Relaxed structures: RuO2

In RuO2, every O atom was replaced by S or Se. Each began in the structure of RuO2, and the atoms and the lattice relaxed within its symmetry.

RuO2 (P42/mnm), relaxed in LAK (VASP):
{"group": "P4_2/mnm", "cell": {"a": 4.536, "c": 3.156}, "sites": [["O", "4f", 0.195, 0.805, 0.5], ["Ru", "2a", 0, 0, 0]]}

RuS2 (P42/mnm), unstable to distortion according to a learned potential, relaxed in r2SCAN (VASP):
{"group": "P4_2/mnm", "cell": {"a": 5.339, "c": 3.646}, "sites": [["Ru", "2a", 0, 0, 0], ["S", "4f", 0.1927, 0.8073, 0.5]]}

RuS2 (P42/mnm), unstable to distortion according to a learned potential, relaxed in LDA (Quantum ESPRESSO):
{"group": "P4_2/mnm", "cell": {"a": 5.249, "c": 3.615}, "sites": [["Ru", "2a", 0, 0, 0], ["S", "4f", 0.192, 0.808, 0.5]]}

RuS2 (P42/mnm), unstable to distortion according to a learned potential, relaxed in OFR2 (VASP):
{"group": "P4_2/mnm", "cell": {"a": 5.319, "c": 3.639}, "sites": [["Ru", "2a", 0, 0, 0], ["S", "4f", 0.1926, 0.8074, 0.5]]}

RuS2 (P42/mnm), unstable to distortion according to a learned potential, relaxed in LAK (VASP):
{"group": "P4_2/mnm", "cell": {"a": 5.429, "c": 3.69}, "sites": [["Ru", "2a", 0, 0, 0], ["S", "4f", 0.1926, 0.8074, 0.5]]}

RuS2 (P42/mnm), unstable to distortion according to a learned potential, relaxed in HSE06 (VASP):
{"group": "P4_2/mnm", "cell": {"a": 5.277, "c": 3.641}, "sites": [["Ru", "2a", 0, 0, 0], ["S", "4f", 0.1927, 0.8073, 0.5]]}

RuSe2 (P42/mnm), unstable to distortion according to a learned potential, relaxed in LDA (Quantum ESPRESSO):
{"group": "P4_2/mnm", "cell": {"a": 5.532, "c": 3.799}, "sites": [["Ru", "2a", 0, 0, 0], ["Se", "4f", 0.1926, 0.8074, 0.5]]}

RuSe2 (P42/mnm), unstable to distortion according to a learned potential, relaxed in OFR2 (VASP):
{"group": "P4_2/mnm", "cell": {"a": 5.604, "c": 3.824}, "sites": [["Ru", "2a", 0, 0, 0], ["Se", "4f", 0.1931, 0.8069, 0.5]]}

RuSe2 (P42/mnm), unstable to distortion according to a learned potential, relaxed in LAK (VASP):
{"group": "P4_2/mnm", "cell": {"a": 5.731, "c": 3.899}, "sites": [["Ru", "2a", 0, 0, 0], ["Se", "4f", 0.1925, 0.8075, 0.5]]}

RuSe2 (P42/mnm), unstable to distortion according to a learned potential, relaxed in HSE06 (VASP):
{"group": "P4_2/mnm", "cell": {"a": 5.576, "c": 3.826}, "sites": [["Ru", "2a", 0, 0, 0], ["Se", "4f", 0.1928, 0.8072, 0.5]]}
